Computed properties of SnCSi14 (P-42m)

This crystal was derived from SnGeSi14 (P-42m; itself made from GeSi7 by substitution) by replacing Ge by C.

How was it computed?
The geometry is from PBEsol (our DFT code, 420 eV cutoff) under symmetry constraints. Single-point runs followed with the hybrid HSE06 (our DFT code). Values from the machine-learned potential PET-OMat-S follow a separate relaxation.

Computing times, on virtual CPUs of a shared Intel Xeon (Granite Rapids) server
Method | k-points | One run
PBEsol (our DFT code) | 5×5×3 | 61 s on 1 CPU
SCAN (VASP) | 5×5×3 | not given
HSE06 (our DFT code) | 3×3×2 | 3 min on 1 CPU
PET-OMat-S | n/a | under 1 s on 1 CPU
One run is the wall time to compute the 16-atom cell from scratch, at fixed geometry with those k-points, plus any analysis of its bands, orbitals and charges, which differs between methods.

The formation energy's elemental references include diamond-cubic C. The hardness isn't simulated, but is estimated as 0.151 times the shear modulus, by Teter's empirical rule. In tests on known covalent crystals, that was typically within 20% of the measured hardness, and at times 50% off. It leaves out the hardening of real samples by alloying, dopants and other defects.

Where are the atoms?
data_SnCSi14
_symmetry_space_group_name_H-M 'P-42m'
_symmetry_Int_Tables_number 111
_cell_length_a 5.368
_cell_length_b 5.368
_cell_length_c 10.66
_cell_angle_alpha 90
_cell_angle_beta 90
_cell_angle_gamma 90
loop_
_atom_site_label
_atom_site_fract_x
_atom_site_fract_y
_atom_site_fract_z
Si1 0.2155 0.7845 0.1049
Si2 0.5 0.5 0
Si3 0 0.5 0.2321
Si4 0.2708 0.2708 0.359
Si5 0.5 0.5 0.5
C1 0 0 0
Sn1 0 0 0.5

What does the calculation predict?
Property | PBEsol | HSE06 | PET-OMat-S
Band gap (eV) | 0.03 | 0.67 | n/a
Formation energy (eV/atom) | 0.102 | n/a | 0.105
Volume per atom (Å³) | 19.20 | n/a | 19.58
Bulk modulus (GPa) | 97 | n/a | 89
Vickers hardness estimate (GPa) | 8.6 | n/a | 8.6

The PBEsol gap is so narrow that the bands may be crossed or inverted.

What is known of its stability?
At 0 K, PBEsol finds no imaginary vibration at the zone centre. In PBEsol it is unstable against its elements.